Relaxed structures from a DFT study of H on N's site in AlN (P63mc)

They can include metastable forms and reference structures, such as a clean host or a free molecule. Learned potentials proposed many of the starting structures, and made any amorphous part.

A periodic cell (Al32HN31, charge -3, atomic moments summing to 0.4 μB), relaxed in r2SCAN:
64
Lattice="7.7677 2.6908 -4.9791 -1.5535 8.0724 -4.9791 7.7677 2.6908 4.9791" pbc="T T T"
N 7.87 9.831 -8.079
N 4.594 9.869 -8.079
Al 3.106 8.979 -7.452
Al 6.222 9.129 -7.444
N 7.771 6.248 -5.575
N 10.895 11.65 -5.56
N 4.678 6.279 -5.541
N 3.118 8.949 -5.549
N 9.34 8.946 -5.54
N 6.227 8.97 -5.539
Al 4.696 4.474 -4.956
Al 0.029 7.198 -4.968
Al 6.249 7.164 -4.955
Al 4.66 9.862 -4.952
Al 7.785 9.875 -4.972
Al 10.879 9.867 -4.957
Al 12.434 12.593 -4.964
Al 7.81 4.399 -4.889
Al 9.297 7.138 -4.939
Al 3.132 7.17 -4.945
N 4.638 4.467 -3.068
N 10.927 4.464 -3.072
N 6.246 7.196 -3.065
N 9.289 7.162 -3.051
N 4.68 9.844 -3.056
N 7.779 9.849 -3.076
N 10.863 9.865 -3.058
N 1.586 4.478 -3.027
N 3.165 7.15 -3.046
N 12.388 7.2 -3.041
N 13.962 9.932 -3.017
Al 3.13 3.575 -2.457
Al 6.387 3.728 -2.452
Al 9.164 3.679 -2.528
Al 4.751 6.236 -2.46
Al 10.83 6.245 -2.469
Al 1.596 6.27 -2.461
Al 9.315 8.944 -2.47
Al 3.127 8.95 -2.472
Al 6.237 8.961 -2.47
Al 12.43 8.993 -2.456
Al 7.735 6.068 -2.378
H 7.778 2.96 -2.041
N 1.618 0.866 -0.7
N 13.964 6.27 -0.663
N 3.095 3.579 -0.56
N 10.887 6.286 -0.569
N 6.221 8.996 -0.572
N 9.361 8.973 -0.576
N 6.128 3.56 -0.465
N 9.395 3.582 -0.509
N 4.675 6.288 -0.548
N 7.778 6.404 -0.434
Al 7.755 4.516 -0.151
Al 3.098 1.774 0.018
Al 4.634 4.485 0.049
Al 10.901 4.49 0.013
Al 6.218 7.225 0.071
Al 9.348 7.198 0.056
N 7.761 4.499 1.842
N 10.89 4.493 1.906
Al 6.216 3.597 2.437
Al 9.316 3.595 2.417
Al 7.762 6.279 2.474

A periodic cell (Al78HN77, charge +2), relaxed in r2SCAN:
156
Lattice="10.8748 2.6908 4.9791 6.2141 5.3816 -9.9581 -1.5535 8.0724 9.9581" pbc="T T T"
Al 7.918 6.192 -7.389
N 4.671 6.284 -5.56
N 7.762 6.282 -5.555
N 10.869 6.279 -5.557
Al 4.668 4.471 -4.95
Al 12.426 7.174 -4.963
Al 6.216 7.174 -4.942
Al 9.335 7.183 -4.942
N 4.665 4.49 -3.064
N 7.772 4.484 -3.053
N 6.219 7.174 -3.064
N 9.326 7.171 -3.053
N 12.431 7.176 -3.059
N 15.545 7.181 -3.076
N 7.768 9.859 -3.064
N 10.873 9.87 -3.068
N 13.992 9.872 -3.076
Al 3.116 3.591 -2.481
Al 6.215 3.585 -2.471
Al 4.665 6.28 -2.464
Al 7.77 6.278 -2.463
Al 10.878 6.272 -2.46
Al 13.972 6.259 -2.479
Al 6.216 8.966 -2.464
Al 9.324 8.969 -2.47
Al 12.407 8.97 -2.478
Al 15.386 8.883 -2.414
N 1.574 0.883 -0.595
N 3.106 3.585 -0.58
N 6.212 3.583 -0.575
N 4.66 6.277 -0.571
N 7.768 6.279 -0.57
N 10.879 6.273 -0.551
N 13.991 6.284 -0.584
N 6.215 8.971 -0.571
N 9.327 8.973 -0.575
N 12.436 8.975 -0.583
N 4.66 11.662 -0.58
N 7.768 11.66 -0.575
N 10.876 11.66 -0.577
N 13.983 11.658 -0.578
Al 3.119 1.799 0
Al 1.566 4.49 -0.002
Al 4.663 4.484 0.012
Al 7.758 4.486 0.007
Al 10.877 4.483 0.039
Al 3.109 7.178 0.011
Al 6.213 7.177 0.015
Al 9.316 7.183 0.009
Al 12.439 7.183 0.006
Al 4.66 9.863 0.013
Al 7.771 9.864 0.013
Al 10.877 9.871 0.017
Al 13.973 9.877 0.031
Al 6.214 12.542 0.001
Al 9.324 12.554 0.012
Al 12.424 12.556 0.017
N 3.097 1.798 1.906
N 1.552 4.471 1.902
N 4.653 4.482 1.912
N 7.752 4.49 1.907
N 3.112 7.173 1.909
N 6.21 7.177 1.911
N 9.308 7.187 1.908
N 12.444 7.188 1.905
N 4.66 9.87 1.912
N 7.762 9.867 1.913
N 10.875 9.865 1.916
N 13.989 9.867 1.917
N 6.203 12.564 1.905
N 9.315 12.56 1.915
N 12.427 12.552 1.916
N 15.54 12.55 1.915
N 10.877 4.484 2.004
H -0.001 1.795 2.057
Al 10.876 6.341 2.45
Al 3.114 3.592 2.512
Al 6.204 3.589 2.503
Al 9.27 3.557 2.45
Al 1.566 6.295 2.5
Al 4.663 6.278 2.505
Al 7.758 6.284 2.498
Al 3.111 8.966 2.502
Al 6.211 8.967 2.506
Al 9.317 8.979 2.503
Al 12.433 8.981 2.504
Al 4.661 11.648 2.512
Al 7.779 11.644 2.505
Al 10.873 11.658 2.504
Al 13.982 11.661 2.51
Al 9.343 14.348 2.504
Al 12.424 14.34 2.502
N 0.001 3.575 4.398
N 3.106 3.583 4.404
N 6.213 3.586 4.404
N 9.301 3.575 4.384
N 1.556 6.268 4.395
N 4.661 6.276 4.403
N 7.769 6.277 4.399
N 10.874 6.302 4.384
N 3.11 8.966 4.399
N 6.215 8.97 4.405
N 9.318 8.971 4.406
N 12.427 8.969 4.405
N 4.663 11.661 4.404
N 7.763 11.667 4.402
N 10.87 11.66 4.404
N 13.98 11.662 4.406
N 12.425 14.35 4.405
Al 10.875 4.484 4.461
Al 1.568 4.486 5.008
Al 4.661 4.488 4.992
Al 7.756 4.492 4.977
Al 3.11 7.174 4.991
Al 6.211 7.177 4.988
Al 9.308 7.181 4.977
Al 1.566 9.868 4.982
Al 4.662 9.861 4.993
Al 7.764 9.87 4.994
Al 10.873 9.869 4.993
Al 6.212 12.541 5.016
Al 9.322 12.556 5.001
Al 12.424 12.553 4.993
Al 13.982 15.233 4.978
N 0.005 7.156 6.882
N 3.105 7.175 6.89
N 6.217 7.173 6.889
N 9.321 7.164 6.882
N 1.571 9.872 6.882
N 4.664 9.867 6.891
N 7.764 9.869 6.896
N 10.876 9.861 6.898
N 12.427 12.549 6.896
N 9.322 12.556 6.903
Al 0.056 8.937 7.429
Al 1.562 6.269 7.484
Al 4.659 6.283 7.483
Al 7.757 6.285 7.489
Al 10.874 6.449 7.543
Al 3.12 8.967 7.481
Al 6.211 8.968 7.482
Al 9.312 8.987 7.48
Al 7.772 11.662 7.498
Al 10.872 11.658 7.492
N 3.106 8.968 9.382
N 6.214 8.965 9.38
N 9.325 8.957 9.376
N 7.774 11.659 9.409
N 10.873 11.66 9.404
Al 9.308 7.174 9.987
Al 4.663 9.862 9.969
Al 7.767 9.852 9.964
Al 10.879 9.854 9.963
N 7.766 9.849 11.864
N 4.662 9.869 11.871
Al 9.323 8.959 12.457

A periodic cell (Al78HN77), relaxed in r2SCAN:
156
Lattice="10.8748 2.6908 4.9791 6.2141 5.3816 -9.9581 -1.5535 8.0724 9.9581" pbc="T T T"
Al 7.829 6.339 -7.411
N 4.684 6.291 -5.604
N 10.874 6.273 -5.561
N 7.774 6.237 -5.511
Al 4.668 4.491 -4.985
Al 6.229 7.183 -4.963
Al 9.322 7.17 -4.956
Al 12.424 7.171 -4.973
N 4.661 4.489 -3.084
N 7.766 4.469 -3.054
N 6.212 7.174 -3.064
N 9.32 7.174 -3.059
N 12.423 7.172 -3.071
N 15.53 7.167 -3.081
N 7.765 9.871 -3.058
N 10.871 9.863 -3.072
N 13.969 9.867 -3.083
Al 3.109 3.59 -2.489
Al 6.207 3.582 -2.478
Al 4.661 6.277 -2.477
Al 7.766 6.271 -2.48
Al 10.87 6.276 -2.477
Al 13.975 6.279 -2.481
Al 6.209 8.97 -2.479
Al 9.318 8.97 -2.477
Al 12.421 8.965 -2.483
Al 15.538 8.973 -2.543
N 1.54 0.906 -0.57
N 3.106 3.588 -0.595
N 6.204 3.585 -0.58
N 4.657 6.275 -0.579
N 7.765 6.278 -0.579
N 10.875 6.279 -0.577
N 13.984 6.283 -0.583
N 6.212 8.969 -0.578
N 9.319 8.97 -0.577
N 12.432 8.97 -0.584
N 4.663 11.666 -0.574
N 7.761 11.667 -0.571
N 10.874 11.657 -0.586
N 13.978 11.663 -0.583
Al 3.122 1.792 -0.01
Al 4.651 4.481 0.02
Al 7.758 4.483 0.005
Al 10.871 4.484 0.009
Al 3.106 7.178 0.009
Al 6.211 7.174 0.01
Al 9.318 7.175 0.009
Al 12.428 7.176 0.008
Al 4.66 9.869 0.009
Al 7.765 9.868 0.011
Al 10.874 9.866 0.007
Al 13.992 9.869 -0.008
Al 6.211 12.569 0.024
Al 9.323 12.556 0.009
Al 12.424 12.555 0.006
N 3.178 1.766 1.862
N 4.634 4.473 1.917
N 7.755 4.484 1.905
N 10.867 4.482 1.91
N 1.561 4.561 1.86
N 3.115 7.195 1.907
N 6.21 7.176 1.91
N 9.319 7.173 1.911
N 12.424 7.174 1.908
N 4.665 9.88 1.909
N 7.765 9.873 1.912
N 10.874 9.863 1.904
N 13.99 9.864 1.894
N 9.328 12.546 1.908
N 6.21 12.604 1.925
N 12.428 12.551 1.906
N 15.527 12.564 1.925
Al 3.045 3.555 2.497
Al 6.195 3.584 2.493
Al 9.308 3.583 2.48
Al 1.559 6.31 2.492
Al 4.653 6.27 2.496
Al 7.762 6.277 2.497
Al 10.871 6.274 2.497
Al 3.111 8.981 2.498
Al 6.212 8.971 2.498
Al 9.32 8.968 2.499
Al 12.431 8.973 2.485
Al 4.666 11.675 2.5
Al 7.767 11.67 2.505
Al 10.876 11.653 2.499
Al 13.98 11.657 2.499
Al 9.348 14.339 2.493
Al 12.433 14.345 2.495
H 1.259 2.52 2.86
N -0.031 3.611 4.446
N 3.094 3.581 4.406
N 6.203 3.581 4.394
N 9.292 3.572 4.38
N 1.552 6.281 4.396
N 4.658 6.276 4.397
N 7.768 6.276 4.398
N 10.874 6.264 4.407
N 3.106 8.971 4.398
N 6.214 8.965 4.398
N 9.325 8.958 4.402
N 12.429 8.982 4.377
N 7.77 11.649 4.404
N 4.661 11.655 4.396
N 10.872 11.658 4.398
N 13.981 11.662 4.399
N 12.424 14.344 4.395
Al 1.549 4.489 5.002
Al 4.649 4.48 4.981
Al 7.748 4.483 4.976
Al 10.833 4.462 4.975
Al 3.106 7.174 4.985
Al 6.212 7.171 4.986
Al 9.325 7.165 4.997
Al 12.433 7.191 4.968
Al 1.554 9.868 4.987
Al 4.661 9.863 4.986
Al 7.771 9.856 4.989
Al 10.876 9.865 4.986
Al 6.216 12.53 5.008
Al 9.319 12.553 4.991
Al 12.425 12.553 4.988
Al 13.974 15.236 4.98
N 9.354 7.146 6.899
N 0 7.18 6.893
N 3.106 7.171 6.884
N 6.22 7.171 6.885
N 1.551 9.865 6.888
N 4.662 9.863 6.883
N 7.776 9.853 6.89
N 10.871 9.877 6.886
N 9.316 12.557 6.892
N 12.425 12.56 6.889
Al 1.552 6.283 7.485
Al 4.662 6.276 7.473
Al 7.777 6.276 7.478
Al 10.955 6.298 7.524
Al -0.006 8.974 7.477
Al 3.11 8.964 7.467
Al 6.216 8.965 7.475
Al 9.334 8.959 7.482
Al 7.769 11.649 7.484
Al 10.871 11.664 7.479
N 3.114 8.96 9.358
N 6.214 8.967 9.374
N 9.32 8.974 9.38
N 7.764 11.658 9.383
N 10.873 11.663 9.379
Al 9.302 7.188 9.987
Al 4.659 9.862 9.964
Al 7.765 9.864 9.966
Al 10.875 9.868 9.97
N 4.676 9.861 11.863
N 7.769 9.862 11.865
Al 9.322 8.974 12.463

A periodic cell (Al78HN77, charge -2), relaxed in r2SCAN:
156
Lattice="10.8748 2.6908 4.9791 6.2141 5.3816 -9.9581 -1.5535 8.0724 9.9581" pbc="T T T"
Al 7.661 6.35 -7.555
N 7.788 6.269 -5.574
N 10.89 6.278 -5.563
N 4.576 6.23 -5.46
Al 6.177 7.192 -5.123
Al 4.645 4.467 -4.96
Al 7.768 4.497 -4.997
Al 9.313 7.171 -4.995
Al 12.439 7.187 -4.977
N 4.658 4.46 -3.058
N 7.761 4.483 -3.088
N 6.204 7.179 -3.123
N 9.322 7.178 -3.086
N 12.425 7.177 -3.079
N 15.566 7.283 -3.062
N 7.776 9.878 -3.063
N 10.854 9.867 -3.08
N 13.903 9.854 -3.063
Al 3.101 3.577 -2.487
Al 6.215 3.581 -2.491
Al 4.662 6.279 -2.53
Al 7.747 6.289 -2.532
Al 10.873 6.281 -2.503
Al 14.014 6.336 -2.497
Al 6.207 8.964 -2.531
Al 9.313 8.97 -2.492
Al 12.404 8.969 -2.479
Al 15.613 9.19 -2.41
N 1.608 0.865 -0.697
N 3.103 3.579 -0.591
N 6.213 3.583 -0.591
N 4.658 6.274 -0.608
N 7.759 6.282 -0.618
N 10.872 6.279 -0.605
N 13.976 6.269 -0.604
N 6.208 8.969 -0.607
N 9.312 8.967 -0.591
N 12.395 8.969 -0.579
N 4.664 11.666 -0.591
N 7.769 11.658 -0.588
N 10.869 11.66 -0.584
N 13.97 11.664 -0.562
Al 3.089 1.782 0.005
Al 4.651 4.48 -0.009
Al 7.761 4.493 -0.016
Al 10.875 4.483 -0.027
Al 3.103 7.162 -0.007
Al 6.207 7.176 -0.02
Al 9.313 7.171 -0.019
Al 12.431 7.176 -0.012
Al 4.662 9.875 -0.007
Al 7.758 9.866 -0.007
Al 10.858 9.865 0.009
Al 13.949 9.862 0.029
Al 6.214 12.58 0.002
Al 9.316 12.56 0.003
Al 12.423 12.56 0.006
N 3.145 1.782 1.9
N 1.485 4.411 1.917
N 4.646 4.481 1.895
N 7.762 4.49 1.877
N 10.878 4.48 1.856
N 3.093 7.159 1.896
N 6.208 7.176 1.889
N 9.315 7.169 1.874
N 12.435 7.171 1.878
N 4.656 9.881 1.897
N 7.769 9.859 1.897
N 10.868 9.86 1.91
N 13.953 9.873 1.931
N 6.235 12.542 1.898
N 9.33 12.551 1.904
N 12.42 12.564 1.911
N 15.512 12.569 1.921
Al 3.077 3.564 2.485
Al 6.213 3.592 2.49
Al 9.325 3.591 2.468
Al 1.528 6.227 2.482
Al 4.655 6.272 2.486
Al 7.768 6.276 2.489
Al 10.877 6.271 2.461
Al 3.108 8.967 2.477
Al 6.21 8.973 2.484
Al 9.316 8.953 2.493
Al 12.419 8.952 2.505
Al 4.663 11.702 2.485
Al 7.768 11.662 2.49
Al 10.875 11.655 2.498
Al 13.972 11.663 2.503
Al 9.326 14.348 2.495
Al 12.438 14.361 2.501
N 9.33 3.573 4.33
N 10.893 6.288 4.319
N 3.112 3.592 4.39
N 6.228 3.594 4.385
N 1.568 6.288 4.38
N 4.669 6.278 4.387
N 7.777 6.273 4.384
N 12.424 8.949 4.405
N 3.116 8.967 4.376
N 6.217 8.962 4.386
N 9.323 8.954 4.388
N 4.657 11.658 4.391
N 7.774 11.651 4.391
N 10.881 11.657 4.398
N 13.978 11.658 4.403
N 12.445 14.36 4.403
N 0.002 3.672 4.48
Al 1.56 4.5 4.991
Al 4.67 4.48 4.977
Al 7.815 4.48 5.009
Al 10.928 4.469 5.014
Al 9.35 7.135 5.007
Al 12.404 7.134 4.998
Al 3.115 7.177 4.971
Al 6.231 7.164 4.987
Al 1.559 9.865 4.953
Al 4.667 9.867 4.972
Al 7.775 9.855 4.977
Al 10.872 9.853 4.983
Al 9.322 12.557 4.977
Al 12.433 12.568 4.985
Al 14.005 15.29 4.996
H 9.858 5.068 6.24
N 0.001 7.16 6.848
N 1.567 9.868 6.843
N 3.11 7.178 6.875
N 6.218 7.171 6.886
N 9.298 7.24 6.891
N 4.664 9.86 6.873
N 7.759 9.88 6.875
N 10.879 9.878 6.88
N 9.323 12.557 6.876
N 12.442 12.587 6.881
Al 0.011 8.961 7.413
Al 10.733 6.068 7.521
Al 1.553 6.284 7.472
Al 4.665 6.277 7.469
Al 7.801 6.259 7.483
Al 3.106 8.971 7.466
Al 6.218 8.962 7.465
Al 9.318 8.986 7.471
Al 7.76 11.667 7.455
Al 10.889 11.671 7.458
N 3.113 8.97 9.365
N 6.21 8.971 9.366
N 9.308 8.991 9.367
N 7.76 11.667 9.352
N 10.879 11.656 9.354
Al 7.761 9.874 9.949
Al 10.877 9.855 9.938
Al 9.313 7.196 9.975
Al 4.658 9.865 9.963
N 7.767 9.867 11.839
N 4.672 9.866 11.862
Al 9.319 8.979 12.448

A periodic cell (Al78HN77, charge -3, atomic moments summing to 0.4 μB), relaxed in r2SCAN:
156
Lattice="10.8748 2.6908 4.9791 6.2141 5.3816 -9.9581 -1.5535 8.0724 9.9581" pbc="T T T"
H 6.22 6.006 -8.633
Al 7.59 6.346 -7.438
N 10.914 6.277 -5.556
N 4.576 6.233 -5.479
N 7.86 6.232 -5.469
Al 6.215 7.148 -5.179
Al 4.644 4.473 -4.97
Al 9.35 7.171 -4.969
Al 12.456 7.186 -4.976
N 4.658 4.46 -3.063
N 7.765 4.461 -3.063
N 15.498 7.148 -3.054
N 6.207 7.178 -3.136
N 9.337 7.191 -3.063
N 12.422 7.173 -3.076
N 13.968 9.846 -3.07
N 7.772 9.881 -3.083
N 10.873 9.872 -3.081
Al 7.751 6.287 -2.558
Al 3.1 3.581 -2.484
Al 6.21 3.575 -2.487
Al 4.667 6.282 -2.543
Al 10.875 6.285 -2.493
Al 13.98 6.284 -2.484
Al 6.211 8.959 -2.538
Al 9.319 8.983 -2.498
Al 12.44 8.971 -2.49
Al 15.736 9.049 -2.476
N 1.573 0.911 -0.642
N 3.102 3.588 -0.591
N 6.209 3.582 -0.588
N 4.66 6.279 -0.613
N 7.758 6.283 -0.634
N 10.873 6.281 -0.598
N 13.967 6.255 -0.59
N 6.21 8.977 -0.611
N 9.311 8.984 -0.598
N 12.398 8.974 -0.59
N 4.668 11.68 -0.585
N 7.76 11.675 -0.585
N 10.87 11.667 -0.585
N 13.975 11.661 -0.582
Al 3.068 1.796 0.035
Al 4.648 4.485 -0.004
Al 7.761 4.495 -0.026
Al 10.876 4.484 -0.02
Al 3.11 7.176 -0.009
Al 6.21 7.18 -0.029
Al 9.306 7.181 -0.039
Al 12.435 7.182 -0.015
Al 4.668 9.891 0.002
Al 7.756 9.88 -0.006
Al 10.863 9.87 0.001
Al 13.962 9.86 0.012
Al 6.199 12.616 0.043
Al 9.311 12.565 0.01
N 9.306 7.177 1.849
N 3.13 1.771 1.92
N 1.566 4.523 1.905
N 4.657 4.483 1.899
N 7.761 4.495 1.866
N 10.877 4.49 1.858
N 3.114 7.193 1.895
N 6.21 7.18 1.882
N 12.443 7.181 1.869
N 4.67 9.885 1.905
N 7.78 9.854 1.896
N 10.874 9.864 1.902
N 13.959 9.881 1.92
N 6.272 12.525 1.931
N 9.344 12.549 1.91
N 12.432 12.566 1.905
N 15.527 12.573 1.901
Al 10.873 6.29 2.437
Al 3.068 3.564 2.484
Al 6.216 3.594 2.489
Al 9.323 3.603 2.475
Al 1.554 6.277 2.486
Al 4.657 6.277 2.481
Al 7.768 6.281 2.478
Al 3.118 8.985 2.482
Al 6.216 8.977 2.485
Al 9.325 8.952 2.488
Al 12.427 8.96 2.5
Al 4.668 11.719 2.499
Al 7.786 11.653 2.504
Al 10.888 11.658 2.497
Al 13.987 11.669 2.495
Al 9.32 14.348 2.501
Al 12.444 14.364 2.502
N 9.304 3.601 4.326
N 10.876 6.351 4.272
N 0.001 3.627 4.405
N 3.118 3.589 4.396
N 6.226 3.597 4.388
N 1.564 6.294 4.389
N 4.666 6.283 4.386
N 7.771 6.283 4.373
N 3.113 8.97 4.385
N 6.22 8.964 4.39
N 9.326 8.963 4.384
N 12.434 8.97 4.393
N 7.795 11.634 4.405
N 4.664 11.654 4.411
N 10.889 11.66 4.396
N 13.99 11.671 4.396
N 12.453 14.362 4.396
Al 1.544 4.481 4.958
Al 4.669 4.484 4.975
Al 7.81 4.488 5.003
Al 9.35 7.147 4.996
Al 3.112 7.177 4.979
Al 6.23 7.167 4.983
Al 12.403 7.151 5
Al 7.783 9.849 4.985
Al 1.552 9.858 4.973
Al 4.666 9.866 4.979
Al 10.879 9.856 4.979
Al 6.237 12.541 4.989
Al 9.33 12.558 4.983
Al 12.44 12.572 4.985
Al 14.011 15.308 5.018
Al 10.871 4.56 5.108
N 0 7.179 6.864
N 3.111 7.178 6.881
N 6.225 7.166 6.883
N 9.311 7.214 6.878
N 1.558 9.864 6.862
N 4.663 9.851 6.882
N 7.768 9.868 6.883
N 10.875 9.877 6.877
N 9.321 12.559 6.884
N 12.424 12.553 6.881
Al 10.875 6.035 7.369
Al 7.818 6.249 7.464
Al 1.547 6.287 7.475
Al 4.67 6.279 7.47
Al -0.006 8.979 7.464
Al 3.1 8.97 7.481
Al 6.223 8.957 7.468
Al 9.331 8.96 7.468
Al 7.766 11.656 7.465
Al 10.878 11.659 7.463
N 3.102 8.976 9.377
N 6.211 8.972 9.368
N 9.317 8.981 9.366
N 7.766 11.662 9.359
N 10.875 11.654 9.358
Al 9.334 7.172 9.942
Al 6.219 7.177 9.959
Al 4.654 9.866 9.968
Al 7.769 9.869 9.953
Al 10.875 9.859 9.953
N 7.773 9.872 11.841
N 4.674 9.866 11.864
Al 9.324 8.983 12.456

A periodic cell (Al78HN77, charge -1, atomic moments summing to 0.4 μB), relaxed in r2SCAN:
156
Lattice="10.8748 2.6908 4.9791 6.2141 5.3816 -9.9581 -1.5535 8.0724 9.9581" pbc="T T T"
Al 7.701 6.317 -7.463
N 10.888 6.277 -5.557
N 4.627 6.261 -5.507
N 7.795 6.263 -5.527
Al 4.658 4.482 -4.966
Al 6.209 7.179 -5.029
Al 9.328 7.171 -4.969
Al 12.438 7.183 -4.972
N 4.662 4.475 -3.065
N 7.766 4.479 -3.068
N 6.214 7.177 -3.089
N 9.326 7.18 -3.066
N 12.431 7.179 -3.072
N 15.566 7.262 -3.072
N 7.772 9.872 -3.064
N 10.864 9.869 -3.073
N 13.938 9.858 -3.053
Al 3.108 3.584 -2.485
Al 6.213 3.583 -2.482
Al 4.667 6.279 -2.501
Al 7.76 6.283 -2.503
Al 10.88 6.282 -2.49
Al 14.01 6.323 -2.493
Al 6.213 8.965 -2.499
Al 9.319 8.974 -2.481
Al 12.417 8.972 -2.476
Al 15.617 9.124 -2.45
N 1.56 0.894 -0.628
N 3.107 3.581 -0.587
N 6.212 3.583 -0.584
N 4.66 6.275 -0.589
N 7.765 6.279 -0.598
N 10.877 6.28 -0.592
N 13.986 6.279 -0.597
N 6.213 8.971 -0.588
N 9.319 8.973 -0.583
N 12.414 8.971 -0.578
N 4.665 11.663 -0.586
N 7.766 11.665 -0.581
N 10.872 11.66 -0.581
N 13.976 11.664 -0.568
Al 3.092 1.788 0.015
Al 1.545 4.465 0.006
Al 4.655 4.48 0.002
Al 7.763 4.488 -0.007
Al 10.877 4.484 -0.012
Al 3.106 7.169 0.003
Al 6.213 7.175 -0.005
Al 9.317 7.176 -0.008
Al 12.435 7.178 -0.006
Al 4.663 9.872 0.003
Al 7.764 9.87 0.004
Al 10.87 9.866 0.012
Al 13.97 9.866 0.018
Al 6.211 12.574 0.015
Al 9.319 12.559 0.01
Al 12.426 12.558 0.011
N 3.12 1.781 1.911
N 1.495 4.419 1.908
N 4.646 4.48 1.905
N 7.759 4.489 1.887
N 10.875 4.483 1.879
N 3.094 7.161 1.905
N 6.21 7.175 1.9
N 9.316 7.176 1.885
N 12.442 7.179 1.884
N 4.658 9.877 1.906
N 7.768 9.864 1.906
N 10.873 9.862 1.913
N 13.974 9.87 1.921
N 6.23 12.553 1.911
N 9.328 12.553 1.91
N 12.425 12.557 1.913
N 15.528 12.562 1.918
Al 3.082 3.568 2.495
Al 6.211 3.59 2.498
Al 9.315 3.581 2.458
Al 1.532 6.236 2.489
Al 4.656 6.273 2.495
Al 7.77 6.277 2.495
Al 10.881 6.286 2.455
Al 3.107 8.967 2.489
Al 6.212 8.972 2.495
Al 9.319 8.961 2.5
Al 12.429 8.963 2.5
Al 4.665 11.69 2.494
Al 7.771 11.663 2.499
Al 10.876 11.656 2.501
Al 13.981 11.661 2.502
Al 9.321 14.348 2.501
Al 12.432 14.354 2.499
N 9.311 3.558 4.327
N 10.899 6.306 4.322
N 0 3.624 4.447
N 3.108 3.586 4.399
N 6.224 3.594 4.396
N 1.558 6.279 4.388
N 4.665 6.277 4.395
N 7.777 6.274 4.392
N 3.111 8.967 4.388
N 6.217 8.965 4.396
N 9.324 8.955 4.398
N 12.43 8.961 4.402
N 4.663 11.66 4.398
N 7.777 11.651 4.399
N 10.882 11.656 4.401
N 13.983 11.659 4.403
N 12.438 14.353 4.401
Al 10.852 4.502 4.927
Al 1.554 4.489 4.991
Al 4.666 4.481 4.984
Al 7.803 4.482 5.008
Al 9.344 7.143 5.009
Al 3.109 7.174 4.979
Al 6.225 7.167 4.987
Al 1.559 9.871 4.969
Al 4.663 9.866 4.979
Al 7.776 9.857 4.987
Al 10.874 9.856 4.986
Al 6.222 12.554 4.988
Al 9.326 12.555 4.985
Al 12.433 12.562 4.987
Al 13.996 15.267 4.985
H 9.872 5.072 6.186
N 0.001 7.17 6.872
N 3.105 7.177 6.881
N 6.214 7.174 6.887
N 9.307 7.221 6.904
N 1.558 9.868 6.866
N 4.66 9.864 6.88
N 7.763 9.873 6.886
N 10.879 9.873 6.885
N 9.323 12.559 6.885
N 12.439 12.581 6.885
Al 0.003 8.967 7.446
Al 10.781 6.125 7.501
Al 1.552 6.281 7.478
Al 4.661 6.28 7.474
Al 7.781 6.273 7.483
Al 3.105 8.97 7.473
Al 6.213 8.965 7.471
Al 9.322 8.982 7.481
Al 7.767 11.662 7.469
Al 10.886 11.668 7.466
N 3.104 8.97 9.374
N 6.21 8.968 9.371
N 9.319 8.982 9.377
N 7.766 11.662 9.367
N 10.881 11.662 9.364
Al 9.318 7.185 9.973
Al 4.658 9.864 9.967
Al 7.765 9.866 9.955
Al 10.878 9.865 9.955
N 7.766 9.857 11.845
N 4.664 9.866 11.867
Al 9.32 8.973 12.452
